Relaxed structures: C18H12

Hydrostatic pressure was applied to C18H12. The atoms and the lattice relaxed at each pressure.

C18H12 (C2/c), relaxed in HSE06+D3 (VASP):
{"group": "C2/c", "cell": {"a": 22.535, "b": 6.057, "c": 8.396, "beta": 96.14}, "sites": [["C", "8f", 0.0511, 0.31, 0.5901], ["C", "8f", 0.0779, 0.1436, 0.5134], ["C", "8f", 0.0852, 0.4905, 0.6516], ["C", "8f", 0.1393, 0.1514, 0.4953], ["C", "8f", 0.1452, 0.4983, 0.1353], ["C", "8f", 0.1669, 0.0207, 0.9158], ["C", "8f", 0.174, 0.3334, 0.557], ["C", "8f", 0.2262, 0.0155, 0.8997], ["C", "8f", 0.237, 0.3378, 0.5389], ["H", "8f", 0.0039, 0.3042, 0.6028], ["H", "8f", 0.0524, 0.0028, 0.4647], ["H", "8f", 0.0644, 0.378, 0.2131], ["H", "8f", 0.1399, 0.1584, 0.8681], ["H", "8f", 0.1699, 0.3566, 0.1843], ["H", "8f", 0.2454, 0.1504, 0.8388]]}

C18H12 (C2/c), relaxed in rVV10 (our DFT code):
{"group": "C2/c", "cell": {"a": 22.511, "b": 6.007, "c": 8.253, "beta": 96.69}, "sites": [["C", "8f", 0.0495, 0.3109, 0.5907], ["C", "8f", 0.0764, 0.1413, 0.5125], ["C", "8f", 0.0839, 0.495, 0.6531], ["C", "8f", 0.1382, 0.1494, 0.4942], ["C", "8f", 0.1444, 0.4931, 0.1366], ["C", "8f", 0.166, 0.0256, 0.9137], ["C", "8f", 0.1734, 0.3355, 0.5572], ["C", "8f", 0.2259, 0.0205, 0.898], ["C", "8f", 0.2369, 0.3399, 0.5394], ["H", "8f", 0.0019, 0.3049, 0.6034], ["H", "8f", 0.0506, 0.0021, 0.963], ["H", "8f", 0.063, 0.3713, 0.2155], ["H", "8f", 0.1386, 0.1656, 0.8652], ["H", "8f", 0.1694, 0.3487, 0.1862], ["H", "8f", 0.2452, 0.1578, 0.8364]]}

C18H12 (C2/c), at 0.5 GPa, relaxed in HSE06+D3 (VASP):
{"group": "C2/c", "cell": {"a": 22.367, "b": 5.947, "c": 8.301, "beta": 96.17}, "sites": [["C", "8f", 0.0498, 0.3106, 0.5911], ["C", "8f", 0.0768, 0.141, 0.5138], ["C", "8f", 0.0841, 0.4947, 0.6531], ["C", "8f", 0.1386, 0.1493, 0.4955], ["C", "8f", 0.1444, 0.4937, 0.1367], ["C", "8f", 0.1664, 0.026, 0.9152], ["C", "8f", 0.1735, 0.3349, 0.5575], ["C", "8f", 0.2261, 0.0206, 0.899], ["C", "8f", 0.2369, 0.3395, 0.5392], ["H", "8f", 0.0021, 0.305, 0.6034], ["H", "8f", 0.0512, 0.0026, 0.9647], ["H", "8f", 0.063, 0.3716, 0.2154], ["H", "8f", 0.1392, 0.1663, 0.8674], ["H", "8f", 0.1694, 0.3494, 0.1863], ["H", "8f", 0.2455, 0.158, 0.8377]]}

C18H12 (C2/c), at 0.5 GPa, relaxed in rVV10 (our DFT code):
{"group": "C2/c", "cell": {"a": 22.338, "b": 5.944, "c": 8.141, "beta": 96.99}, "sites": [["C", "8f", 0.0482, 0.3116, 0.5916], ["C", "8f", 0.0752, 0.1398, 0.5129], ["C", "8f", 0.0829, 0.4983, 0.654], ["C", "8f", 0.1374, 0.1484, 0.4942], ["C", "8f", 0.1438, 0.4895, 0.1372], ["C", "8f", 0.1653, 0.0288, 0.9132], ["C", "8f", 0.1729, 0.3369, 0.5572], ["C", "8f", 0.2256, 0.0239, 0.8976], ["C", "8f", 0.2368, 0.3412, 0.5395], ["H", "8f", 0.0003, 0.3056, 0.6045], ["H", "8f", 0.0492, 0.0054, 0.9631], ["H", "8f", 0.0618, 0.3662, 0.2167], ["H", "8f", 0.1376, 0.1705, 0.8645], ["H", "8f", 0.1691, 0.3432, 0.1868], ["H", "8f", 0.2451, 0.163, 0.8358]]}

C18H12 (C2/c), at 0.5 GPa, relaxed in r2SCAN+D3(BJ) (our DFT code):
{"group": "C2/c", "cell": {"a": 22.263, "b": 5.951, "c": 8.085, "beta": 97.04}, "sites": [["C", "8f", 0.0488, 0.3124, 0.5909], ["C", "8f", 0.0757, 0.1413, 0.5127], ["C", "8f", 0.0835, 0.4974, 0.6535], ["C", "8f", 0.1378, 0.1494, 0.4943], ["C", "8f", 0.1443, 0.4909, 0.1373], ["C", "8f", 0.1655, 0.0269, 0.9135], ["C", "8f", 0.1732, 0.3365, 0.5574], ["C", "8f", 0.2256, 0.0222, 0.8979], ["C", "8f", 0.2369, 0.3407, 0.5394], ["H", "8f", 0.001, 0.3074, 0.6032], ["H", "8f", 0.0498, 0.0026, 0.9626], ["H", "8f", 0.0625, 0.3678, 0.2159], ["H", "8f", 0.1379, 0.1674, 0.8648], ["H", "8f", 0.1695, 0.3459, 0.1872], ["H", "8f", 0.245, 0.1606, 0.8364]]}

C18H12 (C2/c), at 1 GPa, relaxed in HSE06+D3 (VASP):
{"group": "C2/c", "cell": {"a": 22.218, "b": 5.9, "c": 8.166, "beta": 96.68}, "sites": [["C", "8f", 0.0488, 0.3112, 0.5916], ["C", "8f", 0.0758, 0.1398, 0.5138], ["C", "8f", 0.0833, 0.4976, 0.6536], ["C", "8f", 0.1379, 0.1485, 0.4952], ["C", "8f", 0.144, 0.4905, 0.137], ["C", "8f", 0.1657, 0.0287, 0.9144], ["C", "8f", 0.1731, 0.3361, 0.5574], ["C", "8f", 0.2258, 0.0234, 0.8984], ["C", "8f", 0.2369, 0.3406, 0.5392], ["H", "8f", 0.0009, 0.3055, 0.6042], ["H", "8f", 0.05, 0.0054, 0.9644], ["H", "8f", 0.0623, 0.367, 0.2161], ["H", "8f", 0.1382, 0.1704, 0.8662], ["H", "8f", 0.1692, 0.3446, 0.1866], ["H", "8f", 0.2453, 0.1623, 0.8367]]}

C18H12 (C2/c), at 1 GPa, relaxed in rVV10 (our DFT code):
{"group": "C2/c", "cell": {"a": 22.224, "b": 5.88, "c": 8.061, "beta": 97.03}, "sites": [["C", "8f", 0.0473, 0.3123, 0.592], ["C", "8f", 0.0744, 0.1385, 0.5129], ["C", "8f", 0.0821, 0.4986, 0.1545], ["C", "8f", 0.1369, 0.1474, 0.4939], ["C", "8f", 0.1433, 0.4861, 0.1375], ["C", "8f", 0.1649, 0.0318, 0.9123], ["C", "8f", 0.1726, 0.3383, 0.5572], ["C", "8f", 0.2255, 0.027, 0.8969], ["C", "8f", 0.2367, 0.3424, 0.5395], ["H", "8f", 0.0008, 0.3064, 0.895], ["H", "8f", 0.0484, 0.0085, 0.9628], ["H", "8f", 0.0609, 0.3614, 0.2174], ["H", "8f", 0.137, 0.1748, 0.8631], ["H", "8f", 0.1687, 0.338, 0.1873], ["H", "8f", 0.2451, 0.1675, 0.8346]]}

C18H12 (C2/c), at 1 GPa, relaxed in r2SCAN+D3(BJ) (our DFT code):
{"group": "C2/c", "cell": {"a": 22.122, "b": 5.887, "c": 8.002, "beta": 97.2}, "sites": [["C", "8f", 0.0478, 0.3129, 0.5916], ["C", "8f", 0.0747, 0.1398, 0.5129], ["C", "8f", 0.0826, 0.4997, 0.1543], ["C", "8f", 0.1371, 0.1483, 0.4943], ["C", "8f", 0.1437, 0.4877, 0.1378], ["C", "8f", 0.1649, 0.03, 0.9128], ["C", "8f", 0.1728, 0.3377, 0.5574], ["C", "8f", 0.2254, 0.0253, 0.8972], ["C", "8f", 0.2368, 0.3418, 0.5394], ["H", "8f", 0.0003, 0.3079, 0.896], ["H", "8f", 0.0487, 0.0059, 0.9625], ["H", "8f", 0.0615, 0.3633, 0.2169], ["H", "8f", 0.1371, 0.172, 0.8637], ["H", "8f", 0.1691, 0.3408, 0.1877], ["H", "8f", 0.2449, 0.1652, 0.8354]]}

C18H12 (C2/c), at 1.5 GPa, relaxed in HSE06+D3 (VASP):
{"group": "C2/c", "cell": {"a": 22.086, "b": 5.847, "c": 8.08, "beta": 96.86}, "sites": [["C", "8f", 0.0478, 0.3117, 0.5921], ["C", "8f", 0.0749, 0.1386, 0.5138], ["C", "8f", 0.0825, 0.4998, 0.1542], ["C", "8f", 0.1373, 0.1476, 0.4948], ["C", "8f", 0.1435, 0.4876, 0.1373], ["C", "8f", 0.1652, 0.0312, 0.9134], ["C", "8f", 0.1727, 0.3373, 0.5573], ["C", "8f", 0.2256, 0.026, 0.8975], ["C", "8f", 0.2368, 0.3416, 0.5393], ["H", "8f", 0.0003, 0.3059, 0.895], ["H", "8f", 0.049, 0.0082, 0.9641], ["H", "8f", 0.0614, 0.3631, 0.217], ["H", "8f", 0.1375, 0.1741, 0.8646], ["H", "8f", 0.1689, 0.34, 0.187], ["H", "8f", 0.2452, 0.1661, 0.8354]]}

C18H12 (C2/c), at 1.5 GPa, relaxed in rVV10 (our DFT code):
{"group": "C2/c", "cell": {"a": 22.134, "b": 5.823, "c": 7.996, "beta": 97.1}, "sites": [["C", "8f", 0.0467, 0.3131, 0.5926], ["C", "8f", 0.0739, 0.1375, 0.5131], ["C", "8f", 0.0816, 0.4957, 0.1552], ["C", "8f", 0.1365, 0.1467, 0.4937], ["C", "8f", 0.143, 0.483, 0.138], ["C", "8f", 0.1645, 0.0342, 0.9115], ["C", "8f", 0.1723, 0.3395, 0.5572], ["C", "8f", 0.2254, 0.0296, 0.8963], ["C", "8f", 0.2367, 0.3434, 0.5395], ["H", "8f", 0.0016, 0.3072, 0.8943], ["H", "8f", 0.0478, 0.011, 0.9627], ["H", "8f", 0.0602, 0.357, 0.2182], ["H", "8f", 0.1365, 0.1785, 0.8621], ["H", "8f", 0.1685, 0.3334, 0.1879], ["H", "8f", 0.2451, 0.1716, 0.8338]]}

C18H12 (C2/c), at 1.5 GPa, relaxed in r2SCAN+D3(BJ) (our DFT code):
{"group": "C2/c", "cell": {"a": 22.019, "b": 5.835, "c": 7.928, "beta": 97.31}, "sites": [["C", "8f", 0.047, 0.3132, 0.5921], ["C", "8f", 0.0741, 0.1384, 0.5131], ["C", "8f", 0.0819, 0.4972, 0.1549], ["C", "8f", 0.1367, 0.1473, 0.4941], ["C", "8f", 0.1433, 0.4849, 0.1381], ["C", "8f", 0.1645, 0.0326, 0.9121], ["C", "8f", 0.1725, 0.3388, 0.5574], ["C", "8f", 0.2253, 0.028, 0.8967], ["C", "8f", 0.2368, 0.3428, 0.5394], ["H", "8f", 0.0013, 0.3083, 0.8954], ["H", "8f", 0.0479, 0.0087, 0.9624], ["H", "8f", 0.0607, 0.3595, 0.2176], ["H", "8f", 0.1366, 0.1758, 0.8628], ["H", "8f", 0.1688, 0.3365, 0.1882], ["H", "8f", 0.245, 0.1691, 0.8346]]}

C18H12 (C2/c), at 2 GPa, relaxed in HSE06+D3 (VASP):
{"group": "C2/c", "cell": {"a": 21.989, "b": 5.816, "c": 7.983, "beta": 97.12}, "sites": [["C", "8f", 0.0471, 0.3116, 0.5922], ["C", "8f", 0.0743, 0.1374, 0.5135], ["C", "8f", 0.0819, 0.4983, 0.1544], ["C", "8f", 0.1369, 0.1467, 0.4944], ["C", "8f", 0.1431, 0.4857, 0.1374], ["C", "8f", 0.1649, 0.0333, 0.9127], ["C", "8f", 0.1724, 0.3379, 0.5571], ["C", "8f", 0.2255, 0.028, 0.8971], ["C", "8f", 0.2367, 0.3423, 0.5393], ["H", "8f", 0.0012, 0.3058, 0.8948], ["H", "8f", 0.0482, 0.0105, 0.9635], ["H", "8f", 0.0607, 0.3606, 0.2174], ["H", "8f", 0.137, 0.1772, 0.8636], ["H", "8f", 0.1686, 0.3369, 0.1872], ["H", "8f", 0.2452, 0.1689, 0.8347]]}

C18H12 (C2/c), at 2 GPa, relaxed in rVV10 (our DFT code):
{"group": "C2/c", "cell": {"a": 22.048, "b": 5.8, "c": 7.915, "beta": 97.29}, "sites": [["C", "8f", 0.0461, 0.3129, 0.5926], ["C", "8f", 0.0733, 0.1364, 0.5128], ["C", "8f", 0.081, 0.4945, 0.1552], ["C", "8f", 0.1362, 0.1459, 0.4934], ["C", "8f", 0.1426, 0.4815, 0.1379], ["C", "8f", 0.1642, 0.036, 0.911], ["C", "8f", 0.172, 0.34, 0.5569], ["C", "8f", 0.2254, 0.0314, 0.896], ["C", "8f", 0.2366, 0.344, 0.5394], ["H", "8f", 0.0024, 0.307, 0.8943], ["H", "8f", 0.0472, 0.013, 0.9621], ["H", "8f", 0.0595, 0.3552, 0.2184], ["H", "8f", 0.1362, 0.1811, 0.8615], ["H", "8f", 0.1682, 0.3309, 0.1878], ["H", "8f", 0.2452, 0.1741, 0.8336]]}

C18H12 (C2/c), at 2 GPa, relaxed in r2SCAN+D3(BJ) (our DFT code):
{"group": "C2/c", "cell": {"a": 21.936, "b": 5.799, "c": 7.855, "beta": 97.48}, "sites": [["C", "8f", 0.0464, 0.3133, 0.5923], ["C", "8f", 0.0735, 0.1372, 0.513], ["C", "8f", 0.0814, 0.4955, 0.1551], ["C", "8f", 0.1364, 0.1465, 0.4938], ["C", "8f", 0.1429, 0.4828, 0.1382], ["C", "8f", 0.1643, 0.0347, 0.9116], ["C", "8f", 0.1722, 0.3395, 0.5572], ["C", "8f", 0.2253, 0.0301, 0.8963], ["C", "8f", 0.2367, 0.3436, 0.5394], ["H", "8f", 0.002, 0.3083, 0.8951], ["H", "8f", 0.0474, 0.0112, 0.9621], ["H", "8f", 0.06, 0.3568, 0.2179], ["H", "8f", 0.1362, 0.179, 0.862], ["H", "8f", 0.1686, 0.3333, 0.1883], ["H", "8f", 0.245, 0.1721, 0.8341]]}
